Relaxed structures: Hf2CrN3

Films of Hf2CrN3 were cut with (001) or (010) faces. Each has the bulk's composition, and bare surfaces. Indices refer to the conventional cell of the ordered crystal (Immm). On the cubic axes of the simpler crystal in which Cr and Hf aren't told apart, (001) is of the type {110} and (010) is of the type {100}. The in-plane lattice was held at the bulk's, and all atoms relaxed.

The (001) surface of Hf2CrN3 (Immm), 9.2 Å film, spin-polarized, relaxed in r2SCAN:
12
Lattice="4.4803 0 0 0 3.126 0 0 0 20.599" pbc="T T F"
Hf 2.24 1.563 6.418
N 0 1.563 6.566
Cr 0 0 7.864
N 2.24 0 7.926
N 0 1.563 9.51
Hf 2.24 1.563 9.466
Hf 0 0 11.133
N 2.24 0 11.089
N 0 1.563 12.673
Cr 2.24 1.563 12.735
N 2.24 0 14.033
Hf 0 0 14.181

The (001) surface of Hf2CrN3 (Immm), 9.2 Å film, spin-polarized, relaxed in PBEsol:
12
Lattice="4.435 0 0 0 3.115 0 0 0 20.599" pbc="T T F"
Hf 2.218 1.558 6.496
N 0 1.558 6.573
Cr 0 0 7.877
N 2.218 0 7.957
N 0 1.558 9.5
Hf 2.218 1.558 9.482
Hf 0 0 11.117
N 2.218 0 11.099
N 0 1.558 12.642
Cr 2.218 1.558 12.722
N 2.218 0 14.026
Hf 0 0 14.103

The (010) surface of Hf2CrN3 (Immm), 8.9 Å film, spin-polarized, relaxed in r2SCAN:
24
Lattice="9.3624 0 0 0 3.126 0 0 0 19.6537" pbc="T T F"
N 4.681 0 6.372
N 1.547 0 6.536
N 7.816 0 6.536
Cr 0 1.563 6.495
Hf 3.117 1.563 6.588
Hf 6.246 1.563 6.588
Cr 4.681 0 8.637
N 3.167 1.563 8.66
N 6.196 1.563 8.66
Hf 1.469 0 8.78
Hf 7.894 0 8.78
N 0 1.563 8.824
N 4.681 0 10.83
Hf 3.212 1.563 10.873
Hf 6.15 1.563 10.873
N 1.515 0 10.994
N 7.848 0 10.994
Cr 0 1.563 11.017
Hf 1.565 0 13.065
Hf 7.798 0 13.065
N 3.135 1.563 13.118
N 6.228 1.563 13.118
Cr 4.681 0 13.158
N 0 1.563 13.281

The (010) surface of Hf2CrN3 (Immm), 8.9 Å film, spin-polarized, relaxed in PBEsol:
24
Lattice="9.2049 0 0 0 3.115 0 0 0 19.6537" pbc="T T F"
N 4.602 0 6.382
N 1.485 0 6.533
N 7.72 0 6.533
Cr 0 1.558 6.62
Hf 3.037 1.558 6.592
Hf 6.168 1.558 6.592
Cr 4.602 0 8.626
N 3.131 1.558 8.662
N 6.074 1.558 8.662
Hf 1.47 0 8.784
Hf 7.735 0 8.784
N 0 1.558 8.823
N 4.602 0 10.831
Hf 3.132 1.558 10.87
Hf 6.072 1.558 10.87
N 1.471 0 10.992
N 7.734 0 10.992
Cr 0 1.558 11.028
Cr 4.602 0 13.034
Hf 1.566 0 13.061
Hf 7.639 0 13.061
N 3.118 1.558 13.121
N 6.087 1.558 13.121
N 0 1.558 13.272
